Orthorhombic Sc6Al3GaN10 from first principles

Sc6Al3GaN10 was modelled from Sc3In2N5 (I4/mmm; itself made from ScN by substitution) by replacing In by Ga, then replacing 75% of the Ga by Al in an ordered pattern.

Our DFT code relaxed the cell in r2SCAN, with our DFT code's soft PAW datasets, plane waves to 500 eV, Gaussian smearing of 0.02 eV. A copy was also relaxed with PBE (our DFT code) and the machine-learned potential PET-OMAD-S.

Computing times, on virtual CPUs of a shared Intel Xeon (Granite Rapids) server
Method | k-points | One run
r2SCAN (our DFT code) | 5×5×5 | 3.6 min on 1 CPU
r2SCAN (VASP) | 5×5×5 | not given
PBE (our DFT code) | 5×5×5 | 2.4 min on 1 CPU
PET-OMAD-S | n/a | under 1 s on 1 CPU
One run is the wall time to compute the 20-atom cell from scratch, at fixed geometry with those k-points, plus any analysis of its bands, orbitals and charges, which differs between methods.

The crystal is orthorhombic (Amm2). Its primitive cell in POSCAR format:
Sc6Al3GaN10
1.0
-3.0947 3.0947 0
-3.0949 -3.0949 0
1.5474 1.5474 10.8588
N Sc Al Ga
10 6 3 1
Direct
0.5 0.1945 0.389
0 0.6949 0.3899
0 0.099 0.198
0.5 0.5992 0.1984
0 0.5044 0.0088
0.5 0.9993 0.9985
0.5 0.4011 0.8022
0 0.9011 0.8022
0 0.3014 0.6028
0.5 0.8057 0.6114
0.5 0.3025 0.6049
0 0.8023 0.6046
0 0.1966 0.3932
0.5 0.6964 0.3929
0 0.0006 0.0012
0.5 0.5006 0.0012
0.5 0.0991 0.1983
0 0.599 0.198
0.5 0.9014 0.8029
0 0.4009 0.8018

Band gap (eV): r2SCAN gives 0.73, PBE gives 0.38
Formation energy (eV/atom): r2SCAN gives −1.633, PBE gives −1.371, PET-OMAD-S gives −1.571
Volume per atom (Å³): r2SCAN gives 10.40, PBE gives 10.57, PET-OMAD-S gives 10.27
Bulk modulus (GPa): PET-OMAD-S gives 211

In r2SCAN the gap is nearly direct in this ordered cell; the valence edge is mainly N p; the conduction edge is mainly Sc d. mBJ in the program VASP has no result, as it failed a test of convergence.

At 0 K, PET-OMAD-S finds no imaginary vibration in a supercell of 80 atoms.